Relaxed structures: Y3Zn2Al3

One point defect at a time was put into Y3Zn2Al3: Y vacancy (next to 5 Al, 6 Y and 4 Zn); Al-on-Y antisite (next to 5 Al, 6 Y and 4 Zn). The perfect cell has 48 atoms. Its lattice was held, and the atoms relaxed.

A neutral Y vacancy (next to 5 Al, 6 Y and 4 Zn) in Y3Zn2Al3 (Cmcm), 48-atom cell, relaxed in r2SCAN:
{"group": "Amm2", "cell": {"a": 14.72, "b": 13.269, "c": 10.586}, "sites": [["Al", "2a", 0, 0, 0.1736], ["Al", "2b", 0.5, 0, 0.4933], ["Al", "4c", 0.2127, 0, 0.4472], ["Al", "4c", 0.2945, 0, 0.22], ["Al", "4d", 0, 0.1676, 0.6745], ["Al", "4e", 0.5, 0.1667, 0.9987], ["Al", "8f", 0.2096, 0.1667, 0.9459], ["Al", "8f", 0.288, 0.1651, 0.7183], ["Y", "2a", 0, 0, 0.4675], ["Y", "4c", 0.1395, 0, 0.7419], ["Y", "4c", 0.3592, 0, 0.9287], ["Y", "4d", 0, 0.1678, 0.9687], ["Y", "4e", 0.5, 0.1618, 0.7007], ["Y", "8f", 0.1431, 0.1655, 0.2411], ["Y", "8f", 0.3614, 0.1677, 0.4236], ["Zn", "4c", 0.1492, 0, 0.0375], ["Zn", "4c", 0.3505, 0, 0.6289], ["Zn", "8f", 0.1506, 0.167, 0.5382], ["Zn", "8f", 0.3474, 0.1689, 0.1266]]}

A neutral Y vacancy (next to 5 Al, 6 Y and 4 Zn) in Y3Zn2Al3 (Cmcm), 48-atom cell, relaxed in PBEsol:
{"group": "Amm2", "cell": {"a": 14.578, "b": 13.157, "c": 10.487}, "sites": [["Al", "2a", 0, 0, 0.1757], ["Al", "2b", 0.5, 0, 0.4869], ["Al", "4c", 0.2131, 0, 0.4486], ["Al", "4c", 0.2955, 0, 0.2201], ["Al", "4d", 0, 0.1678, 0.6765], ["Al", "4e", 0.5, 0.1652, 0.9986], ["Al", "8f", 0.2097, 0.1667, 0.9467], ["Al", "8f", 0.2877, 0.1647, 0.717], ["Y", "2a", 0, 0, 0.4682], ["Y", "4c", 0.1383, 0, 0.7438], ["Y", "4c", 0.3591, 0, 0.926], ["Y", "4d", 0, 0.1678, 0.9697], ["Y", "4e", 0.5, 0.1613, 0.6997], ["Y", "8f", 0.1424, 0.1654, 0.2429], ["Y", "8f", 0.3616, 0.1684, 0.4221], ["Zn", "4c", 0.1489, 0, 0.0385], ["Zn", "4c", 0.3515, 0, 0.6272], ["Zn", "8f", 0.15, 0.167, 0.5388], ["Zn", "8f", 0.3474, 0.1692, 0.1262]]}

A neutral Y vacancy (next to 5 Al, 6 Y and 4 Zn) in Y3Zn2Al3 (Cmcm), 48-atom cell, relaxed in r2SCAN+D3(BJ)-ATM:
{"group": "Amm2", "cell": {"a": 14.657, "b": 13.215, "c": 10.543}, "sites": [["Al", "2a", 0, 0, 0.1738], ["Al", "2b", 0.5, 0, 0.4917], ["Al", "4c", 0.213, 0, 0.4476], ["Al", "4c", 0.2949, 0, 0.2201], ["Al", "4d", 0, 0.1677, 0.6746], ["Al", "4e", 0.5, 0.1662, 0.9994], ["Al", "8f", 0.2098, 0.1667, 0.9461], ["Al", "8f", 0.2878, 0.1651, 0.7179], ["Y", "2a", 0, 0, 0.4673], ["Y", "4c", 0.1391, 0, 0.7425], ["Y", "4c", 0.3593, 0, 0.9281], ["Y", "4d", 0, 0.1677, 0.9685], ["Y", "4e", 0.5, 0.1615, 0.7009], ["Y", "8f", 0.1428, 0.1654, 0.2417], ["Y", "8f", 0.3617, 0.1679, 0.4229], ["Zn", "4c", 0.1493, 0, 0.0376], ["Zn", "4c", 0.3507, 0, 0.6286], ["Zn", "8f", 0.1506, 0.167, 0.5382], ["Zn", "8f", 0.3474, 0.1689, 0.1267]]}

A neutral Al-on-Y antisite (next to 5 Al, 6 Y and 4 Zn) in Y3Zn2Al3 (Cmcm), 48-atom cell, relaxed in r2SCAN:
{"group": "Amm2", "cell": {"a": 14.72, "b": 13.269, "c": 10.586}, "sites": [["Al", "2a", 0, 0, 0.1758], ["Al", "2b", 0.5, 0, 0.1946], ["Al", "2b", 0.5, 0, 0.4781], ["Al", "4c", 0.2128, 0, 0.4477], ["Al", "4c", 0.2938, 0, 0.2214], ["Al", "4d", 0, 0.1678, 0.6747], ["Al", "4e", 0.5, 0.1655, 0.0047], ["Al", "8f", 0.2101, 0.1653, 0.9455], ["Al", "8f", 0.2888, 0.164, 0.7177], ["Y", "2a", 0, 0, 0.4683], ["Y", "4c", 0.1389, 0, 0.7422], ["Y", "4c", 0.3636, 0, 0.9284], ["Y", "4d", 0, 0.167, 0.9691], ["Y", "4e", 0.5, 0.1581, 0.6997], ["Y", "8f", 0.1435, 0.1658, 0.2416], ["Y", "8f", 0.3613, 0.1701, 0.4235], ["Zn", "4c", 0.1484, 0, 0.0374], ["Zn", "4c", 0.3533, 0, 0.6261], ["Zn", "8f", 0.1513, 0.1675, 0.5382], ["Zn", "8f", 0.3472, 0.1693, 0.1286]]}

A neutral Al-on-Y antisite (next to 5 Al, 6 Y and 4 Zn) in Y3Zn2Al3 (Cmcm), 48-atom cell, relaxed in PBEsol:
{"group": "Amm2", "cell": {"a": 14.578, "b": 13.157, "c": 10.487}, "sites": [["Al", "2a", 0, 0, 0.1776], ["Al", "2b", 0.5, 0, 0.1956], ["Al", "2b", 0.5, 0, 0.4775], ["Al", "4c", 0.2132, 0, 0.4491], ["Al", "4c", 0.2931, 0, 0.2203], ["Al", "4d", 0, 0.1678, 0.6771], ["Al", "4e", 0.5, 0.1653, 0.0011], ["Al", "8f", 0.2105, 0.1655, 0.9465], ["Al", "8f", 0.2886, 0.1638, 0.7166], ["Y", "2a", 0, 0, 0.4694], ["Y", "4c", 0.1383, 0, 0.7442], ["Y", "4c", 0.3635, 0, 0.9264], ["Y", "4d", 0, 0.1673, 0.9704], ["Y", "4e", 0.5, 0.1596, 0.6986], ["Y", "8f", 0.1427, 0.1659, 0.2433], ["Y", "8f", 0.3623, 0.1698, 0.4214], ["Zn", "4c", 0.1483, 0, 0.0387], ["Zn", "4c", 0.3539, 0, 0.6252], ["Zn", "8f", 0.1505, 0.1674, 0.5389], ["Zn", "8f", 0.3478, 0.1694, 0.1277]]}

A neutral Al-on-Y antisite (next to 5 Al, 6 Y and 4 Zn) in Y3Zn2Al3 (Cmcm), 48-atom cell, relaxed in r2SCAN+D3(BJ)-ATM:
{"group": "Amm2", "cell": {"a": 14.657, "b": 13.215, "c": 10.543}, "sites": [["Al", "2a", 0, 0, 0.176], ["Al", "2b", 0.5, 0, 0.1951], ["Al", "2b", 0.5, 0, 0.4776], ["Al", "4c", 0.213, 0, 0.448], ["Al", "4c", 0.2938, 0, 0.2213], ["Al", "4d", 0, 0.1679, 0.6748], ["Al", "4e", 0.5, 0.1653, 0.0045], ["Al", "8f", 0.2104, 0.1653, 0.9458], ["Al", "8f", 0.2886, 0.164, 0.7173], ["Y", "2a", 0, 0, 0.4682], ["Y", "4c", 0.1386, 0, 0.7429], ["Y", "4c", 0.3636, 0, 0.9278], ["Y", "4d", 0, 0.1669, 0.969], ["Y", "4e", 0.5, 0.1582, 0.6998], ["Y", "8f", 0.1432, 0.1658, 0.2423], ["Y", "8f", 0.3618, 0.1701, 0.4227], ["Zn", "4c", 0.1486, 0, 0.0377], ["Zn", "4c", 0.3533, 0, 0.6257], ["Zn", "8f", 0.1512, 0.1675, 0.5383], ["Zn", "8f", 0.3473, 0.1693, 0.1285]]}
